Crystal record: Zn8SeTe7 (P3m1)

The starting structure is that of ZnTe (P6_3mc), with 1/8 of the Te replaced by Se in one ordered arrangement.

HSE06: hybrid DFT (our DFT code), gave the structure
G0W0@r2SCAN: many-body GW (VASP), at the HSE06 geometry
r2SCAN: meta-GGA DFT (our DFT code), relaxed for itself

Computing times, on virtual CPUs of a shared AMD EPYC server
Method | k-points | One run
HSE06 (our DFT code) | 4×4×1 | 1.7 min on 2 CPUs
r2SCAN (our DFT code) | 7×7×1 | 1.7 min on 1 CPU
GLLB-SC (GPAW) | 7×7×1 | not given
TASK (VASP) | 7×7×1 | not given
DD-r2SCANH (VASP) | 4×4×1 | not given
G0W0@r2SCAN (VASP) | 3×3×1 | not given
One run is the wall time to compute the 16-atom cell from scratch, at fixed geometry with those k-points, plus any analysis of its bands, orbitals and charges, which differs between methods. One run of DD-r2SCANH (VASP) leaves out the run for its permittivity. Semilocal runs correct the energies, forces and stresses of HSE06 (our DFT code) for a coarse k-mesh, and a single run's time leaves them out.

The G0W0@r2SCAN gap is rough, as its basis and k-mesh aren't fully converged. Spin-orbit coupling is left out of the properties listed below, though the crystal holds Te. The HSE06 k-mesh is coarse, which can put its gap about 0.05 eV off.

The crystal is trigonal (P3m1). Its primitive cell in POSCAR format:
Zn8SeTe7
1.0
2.1504 0 3.7246
-4.3008 0 0
0 -28.2563 0
Zn Se Te
8 1 7
Direct
0.3333 0.6667 0.0027
0.6667 0.3333 0.1294
0.3333 0.6667 0.2564
0.6667 0.3333 0.3689
0.3333 0.6667 0.4958
0.6667 0.3333 0.6226
0.3333 0.6667 0.7493
0.6667 0.3333 0.876
0.3333 0.6667 0.3441
0.3333 0.6667 0.097
0.6667 0.3333 0.2236
0.6667 0.3333 0.4634
0.3333 0.6667 0.5901
0.6667 0.3333 0.7168
0.3333 0.6667 0.8435
0.6667 0.3333 0.9702

At 0 K, HSE06 finds no imaginary vibration at the zone centre.

Property | HSE06 | G0W0@r2SCAN | r2SCAN
Band gap (eV) | 1.65 | 1.86 | 1.21
Formation energy (eV/atom) | −0.635 | n/a | −0.582
Volume per atom (Å³) | 28.29 | n/a | 27.85
Harmonic-mean electron mass (m_e) | n/a | n/a | 0.176
Harmonic-mean hole mass (m_e) | n/a | n/a | 0.29

In HSE06 the gap is direct. AM05 in the program VASP disagrees on the band gap, giving 0.71 eV. Local-orbital LDA in the program SIESTA disagrees on the band gap, giving 0.72 eV.